Relaxed structures: MgCuAl2

The outermost plane of Al on both faces of a (001) film of MgCuAl2 was replaced by Ga, In or Tl. The film has 12 atoms in its cell. They relaxed, at the in-plane lattice that an earlier step gave it.

A (001) film of MgCuAl2, about 11 Å thick, relaxed in PBEsol (VASP):
12
Lattice="5.0265 0.0002 0 -1.5785 3.6573 0 0 0 22.7993" pbc="T T F"
Al 3.052 1.317 6.531
Mg 0.555 0.239 7.713
Cu 1.554 2.84 7.757
Al 2.987 1.289 9.251
Al 0.435 2.357 9.964
Cu 1.877 0.81 11.4
Mg 2.902 3.422 11.4
Al 0.435 2.357 12.835
Al 2.987 1.289 13.548
Cu 1.554 2.84 15.042
Mg 0.555 0.239 15.086
Al 3.052 1.317 16.268

A (001) film of MgCuAl2, about 11 Å thick, with Ga for the outermost Al, relaxed in PBEsol (VASP):
12
Lattice="5.0265 0.0002 0 -1.5785 3.6573 0 0 0 22.7366" pbc="T T F"
Ga 3.092 1.335 6.494
Mg 0.565 0.244 7.615
Cu 1.555 2.841 7.737
Al 2.97 1.282 9.217
Al 0.416 2.349 9.923
Cu 1.861 0.803 11.368
Mg 2.884 3.414 11.368
Al 0.416 2.349 12.813
Al 2.97 1.282 13.52
Cu 1.555 2.841 15
Mg 0.565 0.244 15.121
Ga 3.092 1.335 16.243

A (001) film of MgCuAl2, about 11 Å thick, with Ga for the outermost Al, relaxed in LDA (CP2K):
12
Lattice="5.0265 0.0002 0 -1.5785 3.6573 0 0 0 22.7366" pbc="T T F"
Ga 3.087 1.332 6.585
Mg 0.572 0.247 7.507
Cu 1.57 2.847 7.778
Al 2.955 1.275 9.254
Al 0.419 2.35 9.928
Cu 1.848 0.797 11.368
Mg 2.89 3.417 11.368
Al 0.419 2.35 12.808
Al 2.955 1.275 13.483
Cu 1.57 2.847 14.958
Mg 0.572 0.247 15.229
Ga 3.087 1.332 16.151

A (001) film of MgCuAl2, about 11 Å thick, with In for the outermost Al, relaxed in PBEsol (VASP):
12
Lattice="5.0265 0.0002 0 -1.5785 3.6573 0 0 0 22.7366" pbc="T T F"
In 3.13 1.351 6.156
Mg 0.56 0.242 7.765
Cu 1.535 2.832 7.793
Al 2.976 1.284 9.189
Al 0.407 2.345 9.959
Cu 1.854 0.8 11.368
Mg 2.873 3.409 11.368
Al 0.407 2.345 12.778
Al 2.976 1.284 13.548
Cu 1.535 2.832 14.944
Mg 0.56 0.242 14.972
In 3.13 1.351 16.581

A (001) film of MgCuAl2, about 11 Å thick, with In for the outermost Al, relaxed in LDA (CP2K):
12
Lattice="5.0265 0.0002 0 -1.5785 3.6573 0 0 0 22.7366" pbc="T T F"
In 3.093 1.335 6.232
Mg 0.567 0.245 7.759
Cu 1.556 2.841 7.852
Al 2.97 1.282 9.228
Al 0.418 2.35 9.972
Cu 1.85 0.798 11.368
Mg 2.883 3.414 11.368
Al 0.418 2.35 12.765
Al 2.97 1.282 13.509
Cu 1.556 2.841 14.884
Mg 0.567 0.245 14.977
In 3.093 1.335 16.505

A (001) film of MgCuAl2, about 11 Å thick, with Tl for the outermost Al, relaxed in PBEsol (VASP):
12
Lattice="5.0265 0.0002 0 -1.5785 3.6573 0 0 0 22.7366" pbc="T T F"
Tl 3.105 1.34 5.95
Mg 0.555 0.24 7.782
Cu 1.542 2.835 7.824
Al 2.984 1.288 9.154
Al 0.413 2.348 9.977
Cu 1.865 0.805 11.368
Mg 2.88 3.412 11.368
Al 0.413 2.348 12.76
Al 2.984 1.288 13.583
Cu 1.542 2.835 14.913
Mg 0.555 0.24 14.955
Tl 3.105 1.34 16.787

A (001) film of MgCuAl2, about 11 Å thick, with Tl for the outermost Al, relaxed in LDA (CP2K):
12
Lattice="5.0265 0.0002 0 -1.5785 3.6573 0 0 0 22.7366" pbc="T T F"
Tl 3.087 1.333 6.029
Mg 0.567 0.245 7.737
Cu 1.56 2.842 7.876
Al 2.974 1.283 9.193
Al 0.416 2.349 9.985
Cu 1.854 0.8 11.368
Mg 2.882 3.413 11.368
Al 0.416 2.349 12.752
Al 2.974 1.283 13.544
Cu 1.56 2.842 14.861
Mg 0.567 0.245 15
Tl 3.087 1.333 16.708
